Relaxed structures: GeSe2

In GeSe2, one Ge atom in 12 (site 1 of 2) was replaced by Ga or Sb. All runs used one cell of 36 atoms, in which the atoms and the lattice relaxed.

Ga substituting for Ge (site 1 of 2) in GeSe2 (Fdd2), 1 in 12, relaxed in PBEsol (GPAW):
{"group": "C2", "cell": {"a": 11.432, "b": 8.253, "c": 23.419, "beta": 90.27}, "sites": [["Ga", "2a", 0, 0.007, 0], ["Ge", "2b", 0, 0.5092, 0.5], ["Ge", "4c", 0.113, 0.9956, 0.8583], ["Ge", "4c", 0.1241, 0.5036, 0.359], ["Ge", "4c", 0.1285, 0.7535, 0.6083], ["Ge", "4c", 0.1336, 0.2494, 0.105], ["Ge", "4c", 0.2478, 0.766, 0.7512], ["Se", "4c", 0.0202, 0.819, 0.9213], ["Se", "4c", 0.0293, 0.324, 0.4233], ["Se", "4c", 0.069, 0.2759, 0.8722], ["Se", "4c", 0.0693, 0.9097, 0.7637], ["Se", "4c", 0.072, 0.7803, 0.369], ["Se", "4c", 0.0837, 0.4326, 0.2626], ["Se", "4c", 0.1755, 0.6586, 0.5157], ["Se", "4c", 0.176, 0.0325, 0.616], ["Se", "4c", 0.1763, 0.1701, 0.0114], ["Se", "4c", 0.183, 0.5261, 0.1218], ["Se", "4c", 0.2205, 0.0743, 0.1742], ["Se", "4c", 0.2295, 0.5826, 0.6733]]}

Sb substituting for Ge (site 1 of 2) in GeSe2 (Fdd2), 1 in 12, spin-polarized, relaxed in PBEsol (GPAW):
{"group": "C2", "cell": {"a": 12.37, "b": 7.099, "c": 23.779, "beta": 91.22}, "sites": [["Ge", "2b", 0, 0.4795, 0.5], ["Ge", "4c", 0.1123, 0.0282, 0.1374], ["Ge", "4c", 0.1261, 0.459, 0.6382], ["Ge", "4c", 0.1287, 0.2058, 0.3929], ["Ge", "4c", 0.1506, 0.7804, 0.8877], ["Ge", "4c", 0.2425, 0.2364, 0.2531], ["Sb", "2a", 0, 0.99, 0], ["Se", "4c", 0.0417, 0.7288, 0.1082], ["Se", "4c", 0.0469, 0.6878, 0.5759], ["Se", "4c", 0.0511, 0.2616, 0.0727], ["Se", "4c", 0.0551, 0.1475, 0.6306], ["Se", "4c", 0.0691, 0.1021, 0.2313], ["Se", "4c", 0.1095, 0.5239, 0.7354], ["Se", "4c", 0.1647, 0.3148, 0.4855], ["Se", "4c", 0.1915, 0.8911, 0.3839], ["Se", "4c", 0.2011, 0.4596, 0.8746], ["Se", "4c", 0.2076, 0.9751, 0.8124], ["Se", "4c", 0.2116, 0.9232, 0.971], ["Se", "4c", 0.2134, 0.4281, 0.3333]]}
